Ag2SiTe3 (Cmc21)

The starting structure is a calculated one from the Alexandria database (agm005824365).

We optimised the atoms and lattice with plane-wave r2SCAN in our DFT code, keeping the symmetry. We then ran the hybrid HSE06 (our DFT code) on the result. For comparison we relaxed it with PBEsol (our DFT code).

Computing times, on virtual CPUs of a shared AMD EPYC server
Method | k-points | One run
r2SCAN (our DFT code) | 4×4×4 | 2.1 min on 1 CPU
PBEsol (our DFT code) | 4×4×4 | 79 s on 1 CPU
mTASK (VASP) | 4×4×4 | not given
r2SCANh (VASP) | 2×2×2 | not given
HSE06 (our DFT code) | 2×2×2 | 67 s on 1 CPU
One run is the wall time to compute the 12-atom cell from scratch, at fixed geometry with those k-points, plus any analysis of its bands, orbitals and charges, which differs between methods.

Spin-orbit coupling is left out of the properties listed below, though the crystal holds Te. For the thermal conductivity, force constants were fitted to randomly displaced supercells, with k-meshes of their own, for the phonons' Boltzmann equation with three-phonon, four-phonon and isotope scattering. The crystal is perfect, ordered and at its 0 K volume, and conduction and scattering by electrons are left out. With r2SCAN or PBEsol, half of about 90 measured crystals came within a fifth and nine in ten within a factor of 2, not counting the softest and most anharmonic, for which no value is given. Heat that tunnels between modes is added, by Wigner's formula. A learned potential lacks long-range dipole forces, and is typically 10 to 25% from DFT.

Orthorhombic, Cmc21 (No. 36), with a = 13.189 Å, b = 7.689 Å, c = 7.217 Å
Si 4a (0, 0.340, 0.028)
Ag 8b (0.3404, 0.341, 0.000)
Te 4a (0, 0.651, 0.161), 8b (0.1583, 0.186, 0.118)

Method | Band gap (eV) | Formation energy (eV/atom) | Volume per atom (Å³) | Mean lattice thermal conductivity at 300 K (W/(m K))
r2SCAN | 0.82 | −0.101 | 30.49 | 0.800
HSE06 | 1.27 | n/a | n/a | n/a
PBEsol | 0.46 | −0.022 | 29.38 | 1.019

In r2SCAN the gap is indirect; the conduction edge is mainly Te p, Si s and Te s. The machine-learned potential PET-OMat-S disagrees on the mean lattice thermal conductivity at 300 K, giving 0.498 W/(m K).

At 0 K, r2SCAN finds no imaginary vibration at the zone centre.